Relaxed structures: V10Ga6C

In V10Ga6C, one V atom in 20 (site 1 of 3) was replaced by Mo or Ta. All runs used one cell of 34 atoms, in which the atoms and the lattice relaxed.

V10Ga6C (P-31m), relaxed in r2SCAN:
{"group": "P-31m", "cell": {"a": 7.3, "c": 4.859}, "sites": [["C", "1a", 0, 0, 0], ["Ga", "6k", 0, 0.4025, 0.7476], ["V", "2c", "1/3", "2/3", 0], ["V", "2d", "1/3", "2/3", 0.5], ["V", "6k", 0, 0.2294, 0.2506]]}

V10Ga6C (P-31m), relaxed in PBEsol:
{"group": "P-31m", "cell": {"a": 7.262, "c": 4.832}, "sites": [["C", "1a", 0, 0, 0], ["Ga", "6k", 0, 0.4013, 0.7473], ["V", "2c", "1/3", "2/3", 0], ["V", "2d", "1/3", "2/3", 0.5], ["V", "6k", 0, 0.2298, 0.249]]}

V10Ga6C (P-31m), relaxed in HSE06:
{"group": "P-31m", "cell": {"a": 7.287, "c": 4.828}, "sites": [["C", "1a", 0, 0, 0], ["Ga", "6k", 0, 0.4044, 0.2508], ["V", "2c", "1/3", "2/3", 0], ["V", "2d", "1/3", "2/3", 0.5], ["V", "6k", 0, 0.2257, 0.7454]]}

Mo substituting for V (site 1 of 3) in V10Ga6C (P-31m), 1 in 20, relaxed in r2SCAN:
{"group": "P312", "cell": {"a": 7.31, "c": 9.767}, "sites": [["C", "1a", 0, 0, 0], ["C", "1b", 0, 0, 0.5], ["Ga", "6l", 0.4023, 0.0001, 0.3738], ["Ga", "6l", 0.4032, 0.0038, 0.8706], ["Mo", "1c", "1/3", "2/3", 0], ["V", "1d", "1/3", "2/3", 0.5], ["V", "1e", "2/3", "1/3", 0], ["V", "1f", "2/3", "1/3", 0.5], ["V", "2h", "1/3", "2/3", 0.2518], ["V", "2i", "2/3", "1/3", 0.2511], ["V", "6l", 0.0012, 0.2305, 0.1239], ["V", "6l", 0.2295, 0.0001, 0.6238]]}

Mo substituting for V (site 1 of 3) in V10Ga6C (P-31m), 1 in 20, relaxed in PBEsol:
{"group": "P312", "cell": {"a": 7.27, "c": 9.718}, "sites": [["C", "1a", 0, 0, 0], ["C", "1b", 0, 0, 0.5], ["Ga", "6l", 0.4011, 0.0001, 0.3737], ["Ga", "6l", 0.402, 0.004, 0.8704], ["Mo", "1c", "1/3", "2/3", 0], ["V", "1d", "1/3", "2/3", 0.5], ["V", "1e", "2/3", "1/3", 0], ["V", "1f", "2/3", "1/3", 0.5], ["V", "2h", "1/3", "2/3", 0.2517], ["V", "2i", "2/3", "1/3", 0.2512], ["V", "6l", 0.0013, 0.2312, 0.1229], ["V", "6l", 0.23, 0, 0.6231]]}

Mo substituting for V (site 1 of 3) in V10Ga6C (P-31m), 1 in 20, relaxed in HSE06:
{"group": "P312", "cell": {"a": 7.295, "c": 9.706}, "sites": [["C", "1a", 0, 0, 0], ["C", "1b", 0, 0, 0.5], ["Ga", "6l", 0.4042, 0.0003, 0.3743], ["Ga", "6l", 0.4051, 0.0037, 0.8712], ["Mo", "1c", "1/3", "2/3", 0], ["V", "1d", "1/3", "2/3", 0.5], ["V", "1e", "2/3", "1/3", 0], ["V", "1f", "2/3", "1/3", 0.5], ["V", "2h", "1/3", "2/3", 0.2524], ["V", "2i", "2/3", "1/3", 0.2509], ["V", "6l", 0.0014, 0.2272, 0.1253], ["V", "6l", 0.226, 0.0001, 0.6252]]}

Ta substituting for V (site 1 of 3) in V10Ga6C (P-31m), 1 in 20, relaxed in r2SCAN:
{"group": "P312", "cell": {"a": 7.317, "c": 9.82}, "sites": [["C", "1a", 0, 0, 0], ["C", "1b", 0, 0, 0.5], ["Ga", "6l", 0.4021, 0.0007, 0.3744], ["Ga", "6l", 0.4028, 0.0064, 0.8672], ["Ta", "1c", "1/3", "2/3", 0], ["V", "1d", "1/3", "2/3", 0.5], ["V", "1e", "2/3", "1/3", 0], ["V", "1f", "2/3", "1/3", 0.5], ["V", "2h", "1/3", "2/3", 0.2553], ["V", "2i", "2/3", "1/3", 0.2525], ["V", "6l", 0, 0.2293, 0.6229], ["V", "6l", 0.0028, 0.2321, 0.1228]]}

Ta substituting for V (site 1 of 3) in V10Ga6C (P-31m), 1 in 20, relaxed in PBEsol:
{"group": "P312", "cell": {"a": 7.277, "c": 9.769}, "sites": [["C", "1a", 0, 0, 0], ["C", "1b", 0, 0, 0.5], ["Ga", "6l", 0.4008, 0.0006, 0.3743], ["Ga", "6l", 0.4016, 0.0066, 0.8671], ["Ta", "1c", "1/3", "2/3", 0], ["V", "1d", "1/3", "2/3", 0.5], ["V", "1e", "2/3", "1/3", 0], ["V", "1f", "2/3", "1/3", 0.5], ["V", "2h", "1/3", "2/3", 0.2551], ["V", "2i", "2/3", "1/3", 0.2527], ["V", "6l", 0.0028, 0.2327, 0.122], ["V", "6l", 0.2299, 0.0001, 0.6222]]}

Ta substituting for V (site 1 of 3) in V10Ga6C (P-31m), 1 in 20, relaxed in HSE06:
{"group": "P312", "cell": {"a": 7.303, "c": 9.767}, "sites": [["C", "1a", 0, 0, 0], ["C", "1b", 0, 0, 0.5], ["Ga", "6l", 0.4041, 0.001, 0.3752], ["Ga", "6l", 0.4047, 0.007, 0.8674], ["Ta", "1c", "1/3", "2/3", 0], ["V", "1d", "1/3", "2/3", 0.5], ["V", "1e", "2/3", "1/3", 0], ["V", "1f", "2/3", "1/3", 0.5], ["V", "2h", "1/3", "2/3", 0.2562], ["V", "2i", "2/3", "1/3", 0.2523], ["V", "6l", 0.0002, 0.2255, 0.6243], ["V", "6l", 0.0035, 0.2285, 0.1243]]}
